Relaxed structures: Ge8Si5C3

One point defect at a time was put into Ge8Si5C3: C vacancy (site 1 of 3); Ge-on-C antisite (site 1 of 3); Si vacancy (site 5 of 5). The perfect cell has 48 atoms. Its lattice was held, and the atoms relaxed.

Ge8Si5C3 (Cm), relaxed in r2SCAN:
{"group": "Cm", "cell": {"a": 6.355, "b": 3.669, "c": 24.32, "beta": 95.0}, "sites": [["C", "2a", 0.0089, 0.5, 0.5265], ["C", "2a", 0.274, 0, 0.822], ["C", "2a", 0.3755, 0.5, 0.6267], ["Ge", "2a", 0.0257, 0, 0.0802], ["Ge", "2a", 0.1156, 0.5, 0.8469], ["Ge", "2a", 0.1333, 0, 0.4012], ["Ge", "2a", 0.1674, 0, 0.502], ["Ge", "2a", 0.2548, 0.5, 0.2611], ["Ge", "2a", 0.2866, 0.5, 0.361], ["Ge", "2a", 0.3726, 0, 0.1207], ["Ge", "2a", 0.408, 0, 0.2206], ["Si", "2a", 0.0347, 0.5, 0.6038], ["Si", "2a", 0.149, 0.5, 0.9465], ["Si", "2a", 0.2478, 0, 0.7434], ["Si", "2a", 0.4019, 0.5, 0.7057], ["Si", "2a", 0.4941, 0.5, 0.9817]]}

Ge8Si5C3 (Cm), relaxed in PBEsol:
{"group": "Cm", "cell": {"a": 6.308, "b": 3.642, "c": 24.426, "beta": 94.94}, "sites": [["C", "2a", 0.1247, 0, 0.3736], ["C", "2a", 0.2264, 0.5, 0.1786], ["C", "2a", 0.491, 0, 0.4723], ["Ge", "2a", 0.093, 0.5, 0.78], ["Ge", "2a", 0.1266, 0.5, 0.8792], ["Ge", "2a", 0.2124, 0, 0.6384], ["Ge", "2a", 0.2455, 0, 0.7378], ["Ge", "2a", 0.332, 0.5, 0.4959], ["Ge", "2a", 0.3651, 0.5, 0.5965], ["Ge", "2a", 0.3851, 0, 0.1546], ["Ge", "2a", 0.4741, 0.5, 0.9215], ["Si", "2a", 0.0065, 0, 0.0194], ["Si", "2a", 0.0985, 0, 0.2951], ["Si", "2a", 0.2524, 0.5, 0.2567], ["Si", "2a", 0.3518, 0, 0.0554], ["Si", "2a", 0.4648, 0, 0.3951]]}

Ge8Si5C3 (Cm), relaxed in r2SCAN+rVV10:
{"group": "Cm", "cell": {"a": 6.333, "b": 3.657, "c": 24.278, "beta": 94.99}, "sites": [["C", "2a", 0.1245, 0, 0.3736], ["C", "2a", 0.226, 0.5, 0.1779], ["C", "2a", 0.4912, 0, 0.4736], ["Ge", "2a", 0.0924, 0.5, 0.7795], ["Ge", "2a", 0.127, 0.5, 0.8791], ["Ge", "2a", 0.2133, 0, 0.639], ["Ge", "2a", 0.2455, 0, 0.7387], ["Ge", "2a", 0.3326, 0.5, 0.498], ["Ge", "2a", 0.3665, 0.5, 0.5986], ["Ge", "2a", 0.3844, 0, 0.1532], ["Ge", "2a", 0.4739, 0.5, 0.9198], ["Si", "2a", 0.006, 0, 0.0182], ["Si", "2a", 0.098, 0, 0.2945], ["Si", "2a", 0.2521, 0.5, 0.2566], ["Si", "2a", 0.3511, 0, 0.0537], ["Si", "2a", 0.4653, 0, 0.3962]]}

A neutral C vacancy (site 1 of 3) in Ge8Si5C3 (Cm), 48-atom cell, relaxed in r2SCAN:
47
Lattice="0 -6.355 0 -5.5036 3.1775 0 1.8345 -1.0592 -24.2274" pbc="T T T"
Si -3.667 -4.233 -23.66
Si -0.002 -4.241 -23.66
Si -1.828 -1.063 -23.653
Si -3.668 -2.114 -22.783
Si 0.009 -2.123 -22.783
Si -1.838 1.056 -22.783
Ge -1.716 -5.229 -20.341
Ge -3.667 -2.254 -20.341
Ge -0.115 -2.052 -20.342
C -1.833 -3.178 -19.837
C 0.001 -0.002 -19.837
Si -3.665 -0.002 -18.861
Si -1.831 -3.179 -17.965
Si 0.003 -0.002 -17.965
Si 0.138 -4.16 -17.181
Si -1.968 -0.982 -17.18
Si -3.666 1.961 -17.181
C 0.244 -4.093 -15.315
C -2.082 -0.916 -15.313
C -3.672 1.835 -15.315
Si 0.261 -2.269 -14.695
Si -3.671 -1.81 -14.694
Si -2.102 0.907 -14.694
C -3.671 -2.094 -12.839
C 0.016 -2.128 -12.839
C -1.856 1.049 -12.839
Ge -1.837 -3.176 -12.271
Ge -0.003 0.001 -12.271
Ge -3.671 0.001 -12.16
Ge -1.837 -3.176 -9.787
Ge -0.002 0.001 -9.787
Ge -3.672 0.001 -9.69
Ge -3.671 -4.212 -8.759
Ge -0.022 -4.247 -8.759
Ge -1.817 -1.069 -8.759
Ge -3.669 -4.229 -6.31
Ge -0.007 -4.241 -6.31
Ge -1.829 -1.062 -6.31
Ge -3.669 -2.113 -5.3
Ge 0.004 -2.12 -5.305
Ge -1.839 1.057 -5.3
Ge -3.668 -2.116 -2.855
Ge 0.004 -2.121 -2.861
Ge -1.836 1.057 -2.855
Ge -1.831 -3.176 -1.846
Ge -3.671 0.001 -1.838
Ge 0.001 -0.004 -1.846

A neutral C vacancy (site 1 of 3) in Ge8Si5C3 (Cm), 48-atom cell, relaxed in PBEsol:
47
Lattice="0 -6.3079 0 -5.4628 3.1539 0 1.8209 -1.0513 -24.3353" pbc="T T T"
Si -3.636 -4.201 -23.741
Si -0.001 -4.213 -23.741
Si -1.809 -1.058 -23.728
Si -3.639 -2.098 -22.841
Si 0.017 -2.112 -22.842
Si -1.824 1.046 -22.841
Ge -1.704 -5.192 -20.401
Ge -3.639 -2.236 -20.401
Ge -0.109 -2.04 -20.401
C -1.817 -3.155 -19.915
C 0.003 -0.003 -19.915
Si -3.638 -0.002 -18.941
Si -1.819 -3.155 -18.043
Si 0.002 -0.002 -18.043
Si 0.154 -4.119 -17.254
Si -1.973 -0.964 -17.253
Si -3.64 1.926 -17.254
C 0.199 -4.085 -15.372
C -2.029 -0.931 -15.371
C -3.646 1.87 -15.372
Si 0.207 -2.222 -14.789
Si -3.646 -1.854 -14.786
Si -2.039 0.931 -14.786
C -3.646 -2.089 -12.917
C 0.004 -2.105 -12.918
C -1.835 1.048 -12.917
Ge -1.825 -3.151 -12.358
Ge -0.005 0.002 -12.358
Ge -3.646 0.002 -12.283
Ge -1.825 -3.151 -9.874
Ge -0.004 0.002 -9.874
Ge -3.647 0.003 -9.799
Ge -3.646 -4.183 -8.805
Ge -0.021 -4.213 -8.805
Ge -1.81 -1.058 -8.806
Ge -3.642 -4.195 -6.364
Ge -0.009 -4.21 -6.364
Ge -1.817 -1.054 -6.364
Ge -3.644 -2.095 -5.308
Ge 0.003 -2.105 -5.317
Ge -1.828 1.049 -5.308
Ge -3.637 -2.1 -2.868
Ge 0.01 -2.108 -2.878
Ge -1.821 1.046 -2.868
Ge -1.813 -3.154 -1.816
Ge -3.641 0 -1.8
Ge 0.004 -0.007 -1.816

A neutral C vacancy (site 1 of 3) in Ge8Si5C3 (Cm), 48-atom cell, relaxed in r2SCAN+rVV10:
47
Lattice="0 -6.3333 0 -5.4848 3.1666 0 1.8283 -1.0555 -24.1858" pbc="T T T"
Si -3.654 -4.217 -23.623
Si -0.003 -4.226 -23.623
Si -1.821 -1.06 -23.616
Si -3.656 -2.105 -22.741
Si 0.01 -2.117 -22.742
Si -1.833 1.052 -22.741
Ge -1.713 -5.213 -20.307
Ge -3.655 -2.243 -20.307
Ge -0.111 -2.047 -20.307
C -1.826 -3.167 -19.808
C 0.001 -0.002 -19.808
Si -3.653 -0.002 -18.825
Si -1.825 -3.168 -17.938
Si 0.002 -0.002 -17.938
Si 0.139 -4.145 -17.154
Si -1.963 -0.978 -17.153
Si -3.654 1.952 -17.154
C 0.225 -4.09 -15.278
C -2.056 -0.924 -15.277
C -3.659 1.85 -15.278
Si 0.232 -2.245 -14.672
Si -3.659 -1.836 -14.67
Si -2.067 0.92 -14.67
C -3.659 -2.093 -12.81
C 0.011 -2.118 -12.811
C -1.845 1.048 -12.81
Ge -1.83 -3.165 -12.241
Ge -0.002 0.001 -12.241
Ge -3.658 0.001 -12.143
Ge -1.83 -3.166 -9.77
Ge -0.002 0.001 -9.77
Ge -3.658 0.001 -9.683
Ge -3.658 -4.2 -8.742
Ge -0.02 -4.232 -8.742
Ge -1.812 -1.065 -8.742
Ge -3.657 -4.213 -6.304
Ge -0.008 -4.226 -6.304
Ge -1.825 -1.057 -6.304
Ge -3.658 -2.105 -5.29
Ge 0.002 -2.112 -5.296
Ge -1.834 1.054 -5.29
Ge -3.654 -2.109 -2.855
Ge 0.005 -2.114 -2.862
Ge -1.829 1.053 -2.855
Ge -1.823 -3.166 -1.843
Ge -3.657 0 -1.834
Ge 0.002 -0.004 -1.843

A neutral Ge-on-C antisite (site 1 of 3) in Ge8Si5C3 (Cm), 48-atom cell, relaxed in r2SCAN:
48
Lattice="0 -6.355 0 -5.5036 3.1775 0 1.8345 -1.0592 -24.2274" pbc="T T T"
Si 0.03 -4.22 -23.852
Si -1.864 -1.042 -23.853
Si -3.669 2.084 -23.852
Si -1.789 -5.27 -23.005
Si -3.669 -2.171 -23.005
Si -0.045 -2.092 -23.005
Ge -1.593 -5.156 -20.614
Ge -3.669 -2.398 -20.614
Ge -0.242 -1.979 -20.614
Ge -3.669 0 -19.994
C -1.834 -3.178 -19.941
C 0 0 -19.941
Si -1.834 -3.177 -18.013
Si 0 0 -18.013
Si -3.669 0 -17.692
Si -0.04 -4.26 -17.031
Si -3.669 -4.19 -17.031
Si -1.795 -1.082 -17.031
C -0.06 -4.272 -15.122
C -3.669 -4.167 -15.122
C -1.774 -1.094 -15.122
Si -1.799 -5.275 -14.573
Si -3.669 -2.16 -14.573
Si -0.036 -2.098 -14.574
C -3.669 -2.109 -12.707
C 0.007 -2.123 -12.709
C -1.842 1.055 -12.707
Ge -1.833 -3.177 -12.121
Ge -3.671 0.001 -12.126
Ge 0 -0.001 -12.121
Ge -1.832 -3.176 -9.697
Ge -3.672 0.002 -9.703
Ge -0.001 -0.003 -9.697
Ge -3.665 -4.236 -8.74
Ge 0.001 -4.24 -8.74
Ge -1.841 -1.055 -8.74
Ge 0.001 -4.251 -6.333
Ge -3.656 -4.23 -6.333
Ge -1.846 -1.052 -6.333
Ge 0.001 -2.119 -5.408
Ge -3.668 -2.119 -5.347
Ge -1.834 1.059 -5.347
Ge 0 -2.118 -3.017
Ge -3.669 -2.118 -2.936
Ge -1.835 1.059 -2.936
Ge -1.809 -3.163 -1.996
Ge -3.695 0.015 -1.996
Ge 0 -0.03 -1.996

A neutral Ge-on-C antisite (site 1 of 3) in Ge8Si5C3 (Cm), 48-atom cell, relaxed in PBEsol:
48
Lattice="0 -6.3079 0 -5.4628 3.1539 0 1.8209 -1.0513 -24.3353" pbc="T T T"
Si 0.035 -4.185 -23.932
Si -1.857 -1.031 -23.933
Si -3.642 2.062 -23.932
Si -1.772 -5.228 -23.064
Si -3.642 -2.16 -23.064
Si -0.05 -2.073 -23.064
Ge -1.564 -5.109 -20.675
Ge -3.641 -2.398 -20.675
Ge -0.255 -1.956 -20.675
Ge -3.641 0 -20.079
C -1.82 -3.154 -20.005
C 0.001 -0.001 -20.005
Si -1.819 -3.155 -18.084
Si 0.002 -0.001 -18.084
Si -3.64 -0.001 -17.771
Si -3.64 -4.157 -17.085
Si -0.041 -4.231 -17.085
Si -1.777 -1.077 -17.085
C -0.049 -4.236 -15.18
C -3.64 -4.147 -15.18
C -1.77 -1.081 -15.18
Si -1.8 -5.243 -14.664
Si -3.643 -2.128 -14.664
Si -0.023 -2.089 -14.665
C -3.64 -2.092 -12.79
C 0.011 -2.109 -12.793
C -1.829 1.045 -12.79
Ge -1.819 -3.153 -12.232
Ge -3.643 0.001 -12.226
Ge 0 -0.002 -12.232
Ge -1.818 -3.15 -9.798
Ge -3.648 0.004 -9.796
Ge -0.002 -0.004 -9.798
Ge -3.637 -4.201 -8.793
Ge -0.002 -4.212 -8.793
Ge -1.829 -1.047 -8.793
Ge -3.624 -4.191 -6.391
Ge -0.003 -4.228 -6.391
Ge -1.844 -1.038 -6.39
Ge -0.002 -2.101 -5.439
Ge -3.645 -2.101 -5.347
Ge -1.824 1.053 -5.347
Ge 0.002 -2.104 -3.053
Ge -3.64 -2.103 -2.94
Ge -1.82 1.05 -2.94
Ge -1.784 -3.135 -1.966
Ge -3.675 0.019 -1.966
Ge 0.002 -0.042 -1.966

A neutral Ge-on-C antisite (site 1 of 3) in Ge8Si5C3 (Cm), 48-atom cell, relaxed in r2SCAN+rVV10:
48
Lattice="0 -6.3333 0 -5.4848 3.1666 0 1.8283 -1.0555 -24.1858" pbc="T T T"
Si 0.031 -4.205 -23.813
Si -1.859 -1.038 -23.813
Si -3.656 2.076 -23.813
Si -1.782 -5.251 -22.961
Si -3.657 -2.165 -22.961
Si -0.046 -2.084 -22.962
Ge -1.585 -5.137 -20.576
Ge -3.656 -2.392 -20.576
Ge -0.244 -1.97 -20.577
Ge -3.657 0 -19.965
C -1.828 -3.167 -19.906
C 0 0 -19.906
Si -1.828 -3.167 -17.981
Si 0 0 -17.981
Si -3.657 0 -17.665
Si -3.656 -4.176 -16.997
Si -0.04 -4.246 -16.997
Si -1.788 -1.079 -16.997
C -0.057 -4.255 -15.089
C -3.656 -4.157 -15.089
C -1.772 -1.088 -15.089
Si -1.797 -5.26 -14.548
Si -3.657 -2.147 -14.548
Si -0.031 -2.093 -14.549
C -3.657 -2.102 -12.682
C 0.008 -2.116 -12.685
C -1.837 1.051 -12.682
Ge -1.827 -3.166 -12.103
Ge -3.658 0.001 -12.105
Ge 0 -0.002 -12.103
Ge -1.826 -3.164 -9.686
Ge -3.66 0.002 -9.69
Ge -0.001 -0.003 -9.686
Ge -3.652 -4.221 -8.725
Ge 0.001 -4.227 -8.725
Ge -1.835 -1.052 -8.725
Ge -3.642 -4.214 -6.328
Ge 0 -4.239 -6.328
Ge -1.842 -1.048 -6.328
Ge 0.001 -2.111 -5.403
Ge -3.656 -2.111 -5.335
Ge -1.828 1.055 -5.335
Ge 0 -2.111 -3.022
Ge -3.656 -2.111 -2.932
Ge -1.828 1.055 -2.932
Ge -1.8 -3.151 -1.992
Ge -3.684 0.016 -1.992
Ge 0 -0.032 -1.992

A neutral Si vacancy (site 5 of 5) in Ge8Si5C3 (Cm), 48-atom cell, relaxed in r2SCAN:
47
Lattice="0 -6.355 0 -5.5036 3.1775 0 1.8345 -1.0592 -24.2274" pbc="T T T"
Si -3.667 -4.235 -23.757
Si -0.001 -4.239 -23.757
Si -1.836 -1.059 -23.757
Si -3.669 -2.118 -22.894
Si 0 -2.118 -22.913
Si -1.835 1.059 -22.894
Ge -3.669 -2.118 -20.476
Ge 0 -2.118 -20.5
Ge -1.835 1.059 -20.476
C -1.816 -3.167 -19.871
C -3.687 0.01 -19.871
C 0 -0.021 -19.871
Si -1.831 -3.176 -17.976
Si -3.671 0.001 -17.976
Si 0 -0.004 -17.976
Si 0 -4.257 -16.986
Si -3.652 -4.227 -16.986
Si -1.851 -1.05 -16.984
C -0.001 -4.932 -15.29
C -3.068 -3.888 -15.29
C -2.436 -0.712 -15.288
Si -3.669 -2.117 -14.693
Si -1.836 1.058 -14.693
C -3.669 -2.118 -12.8
C -1.835 1.059 -12.8
C 0 -2.119 -12.543
Ge -1.784 -3.149 -12.268
Ge 0 -0.058 -12.268
Ge -3.719 0.029 -12.267
Ge 0.002 -6.343 -9.785
Ge -1.844 -3.185 -9.785
Ge -3.66 -0.005 -9.784
Ge 0 -4.223 -8.762
Ge -1.822 -1.067 -8.766
Ge -3.681 2.112 -8.762
Ge 0 -4.23 -6.338
Ge -1.829 -1.062 -6.344
Ge -3.675 2.115 -6.338
Ge -3.668 -2.117 -5.346
Ge -0.002 -2.117 -5.325
Ge -1.835 1.058 -5.346
Ge -3.668 -2.117 -2.92
Ge -0.002 -2.117 -2.904
Ge -1.834 1.057 -2.92
Ge 0.003 -6.35 -1.921
Ge -1.838 -3.182 -1.921
Ge -3.668 -0.001 -1.921

A neutral Si vacancy (site 5 of 5) in Ge8Si5C3 (Cm), 48-atom cell, relaxed in PBEsol:
47
Lattice="0 -6.3079 0 -5.4628 3.1539 0 1.8209 -1.0513 -24.3353" pbc="T T T"
Si -3.639 -4.2 -23.835
Si -0.003 -4.211 -23.835
Si -1.822 -1.051 -23.835
Si -3.642 -2.1 -22.95
Si 0.001 -2.103 -22.975
Si -1.823 1.05 -22.95
Ge 0.001 -2.103 -20.563
Ge -3.642 -2.101 -20.533
Ge -1.822 1.051 -20.533
C -1.802 -3.143 -19.951
C 0 -0.022 -19.951
C -3.661 0.011 -19.949
Si 0 -6.303 -18.057
Si -1.826 -3.156 -18.057
Si -3.637 -0.003 -18.055
Si -3.634 -4.2 -17.048
Si 0 -4.215 -17.048
Si -1.828 -1.047 -17.046
C -0.001 -4.911 -15.363
C -3.031 -3.851 -15.363
C -2.432 -0.698 -15.361
Si -3.642 -2.101 -14.782
Si -1.822 1.051 -14.782
C -3.642 -2.102 -12.885
C -1.821 1.051 -12.885
C 0 -2.102 -12.634
Ge -1.771 -3.126 -12.382
Ge 0 -0.057 -12.382
Ge -3.692 0.029 -12.381
Ge 0.004 -6.286 -9.889
Ge -1.837 -3.168 -9.889
Ge -3.625 -0.01 -9.888
Ge 0.001 -4.186 -8.804
Ge -1.8 -1.063 -8.814
Ge -3.658 2.092 -8.804
Ge 0 -4.189 -6.383
Ge -1.807 -1.059 -6.395
Ge -3.656 2.095 -6.383
Ge -3.639 -2.101 -5.358
Ge -1.821 1.048 -5.358
Ge -0.004 -2.1 -5.309
Ge -3.639 -2.101 -2.937
Ge -0.004 -2.1 -2.898
Ge -1.821 1.048 -2.937
Ge 0.004 -6.295 -1.886
Ge -1.83 -3.164 -1.886
Ge -3.638 -0.002 -1.887

A neutral Si vacancy (site 5 of 5) in Ge8Si5C3 (Cm), 48-atom cell, relaxed in r2SCAN+rVV10:
47
Lattice="0 -6.3333 0 -5.4848 3.1666 0 1.8283 -1.0555 -24.1858" pbc="T T T"
Si -3.654 -4.22 -23.719
Si -0.001 -4.225 -23.719
Si -1.83 -1.055 -23.719
Si -3.657 -2.11 -22.851
Si 0 -2.111 -22.871
Si -1.829 1.055 -22.851
Ge 0 -2.111 -20.464
Ge -3.657 -2.111 -20.439
Ge -1.829 1.055 -20.439
C -1.81 -3.156 -19.839
C -3.675 0.01 -19.839
C 0 -0.021 -19.839
Si -1.828 -3.166 -17.944
Si -3.656 0 -17.944
Si 0 0 -17.944
Si -3.643 -4.215 -16.949
Si 0 -4.237 -16.949
Si -1.84 -1.048 -16.948
C -0.001 -4.911 -15.255
C -3.06 -3.877 -15.255
C -2.425 -0.711 -15.253
Si -3.656 -2.11 -14.663
Si -1.829 1.055 -14.663
C -3.657 -2.111 -12.773
C -1.828 1.056 -12.773
C 0 -2.111 -12.536
Ge -1.779 -3.139 -12.252
Ge 0 -0.057 -12.252
Ge -3.706 0.028 -12.251
Ge 0.002 -6.321 -9.776
Ge -1.838 -3.174 -9.776
Ge -3.647 -0.006 -9.775
Ge -1.815 -1.063 -8.751
Ge 0 -4.209 -8.746
Ge -3.668 2.104 -8.746
Ge 0 -4.216 -6.332
Ge -1.823 -1.059 -6.338
Ge -3.662 2.108 -6.332
Ge -3.655 -2.11 -5.336
Ge -0.002 -2.11 -5.316
Ge -1.829 1.054 -5.336
Ge -3.655 -2.11 -2.92
Ge -0.002 -2.11 -2.905
Ge -1.828 1.054 -2.92
Ge 0.003 -6.328 -1.916
Ge -1.831 -3.171 -1.916
Ge -3.656 0 -1.916
